Sm4CdAg3 (Im-3m)

Sm4CdAg3 was modelled from SmCd (Pm-3m) by replacing 75% of the Cd by Ag in an ordered pattern.

We optimised the atoms and lattice with plane-wave PBE in VASP, keeping the symmetry. We then ran all-electron PBEsol (FLEUR) on the result. For comparison we relaxed it with the machine-learned potential PET-OMat-S.

Computing times, on virtual CPUs of a shared server
Method | k-points | One run
PBE (VASP) | 7×7×7 | not given
PBEsol (FLEUR) | 7×7×7 | 15 min on 2 CPUs
PET-OMat-S | n/a | under 1 s on 1 CPU
One run is the wall time to compute the 8-atom cell from scratch, at fixed geometry with those k-points, plus any analysis of its bands, orbitals and charges, which differs between methods.

The density of states is a broadened average over interpolated bands, and can be 20% or more from the value at the Fermi level itself. PBE: Without U the 4f levels lie too near the Fermi level. PBEsol: The open 4f shell is treated as ordinary bands, which puts it at or too near the Fermi level, so gaps aren't realistic. The spins were started parallel, and another order may lie lower.

The crystal is cubic (Im-3m). Its primitive cell in extended XYZ format, in Å:
8
Lattice="3.8169 3.8169 3.8169 -3.8169 3.8169 -3.8169 -3.8169 -3.8169 3.8169" pbc="T T T"
Ag 0 0 0
Ag -3.817 0 0
Ag 0 0 3.817
Cd 0 3.817 0
Sm 1.908 1.908 1.908
Sm -1.908 1.908 1.908
Sm -1.908 -1.908 1.908
Sm -1.908 1.908 -1.908

Property | Method and value
Formation energy (eV/atom) | PBE gives −0.308, PET-OMat-S gives −0.306
Spin moment per atom (μB) | PBE gives 3.03, PBEsol gives 3.04
Volume per atom (Å³) | PBE gives 27.80, PET-OMat-S gives 26.16
Bulk modulus (GPa) | PET-OMat-S gives 57
Density of states within 0.4 eV of E_F (states/eV per atom) | PBE gives 3.18, PBEsol gives 3.53

It has no band gap in PBE, and the states at the Fermi level are mainly Sm f.

At 0 K, PET-OMat-S finds no imaginary vibration in a supercell of 64 atoms. Its PBE energy of mixing from SmCd and SmAg in the Pm-3m structure is +11 meV/atom.